NbCo3NiAg (Cm)

NbCo3NiAg was modelled from NbCo4Ag (F-43m) by replacing 25% of the Co by Ni in an ordered pattern, then rearranging the Ni and Co atoms into a pattern of space group Cm.

Method
We optimised the atoms and lattice with plane-wave PBEsol, keeping the symmetry. We then ran the hybrid HSE06 on the result.

Computing times, on virtual CPUs of a shared AMD EPYC server
Method | k-points | One run
PBEsol | 8×8×8 | 3.2 min on 6 CPUs
r2SCAN | 8×8×8 | 2.1 min on 6 CPUs
HSE06 | 8×8×8 | 6.2 min on 16 CPUs
One run is the wall time to compute the 12-atom cell from scratch, at fixed geometry with those k-points, plus any analysis of its bands, orbitals and charges, which differs between methods.

HSE06 tends to make a metal's bands too wide and its moments too large, so a GGA is often nearer to measurement. Bulk NbCo3NiAg (Cm order with 42% unlike pairs) was computed with parallel spins. At its relaxed geometry under PBEsol, the lower of two antiparallel starts ends within 15 meV per magnetic atom, so the true order is left open. The k-mesh alone can make changes of about 3% in the density of states, so its trend here is hardly resolved.

Structure
The crystal is monoclinic (Cm). Its primitive cell in POSCAR format:
NbCo3NiAg
1.0
-0.0002 -3.3209 -3.2862
-3.3381 -3.2936 0.0076
-3.281 6.644 -3.393
Ni Co Nb Ag
2 6 2 2
Direct
0.1872 0.1849 0.5594
0.9356 0.4371 0.3083
0.6834 0.692 0.0589
0.4361 0.9385 0.8106
0.4365 0.4366 0.8105
0.9361 0.9352 0.3075
0.9374 0.4366 0.8105
0.4361 0.9352 0.3075
0.0002 0.997 0.9974
0.4995 0.4952 0.4942
0.8741 0.8728 0.6211
0.3737 0.3746 0.122

Properties
Property | PBEsol | HSE06
Formation energy (eV/atom) | −0.049 | n/a
Spin moment per atom (μB) | 0.29 | 0.88
Volume per atom (Å³) | 12.17 | n/a

It has no band gap in PBEsol, and the states at the Fermi level are mainly Co d. It has none in HSE06 either. With 11×11×11 k-points in place of 8×8×8, PBEsol gives a spin moment per atom of 0.33 μB.

Stability
At 0 K, the machine-learned potential MACE-MPA-0 finds no imaginary vibration in a supercell of 48 atoms.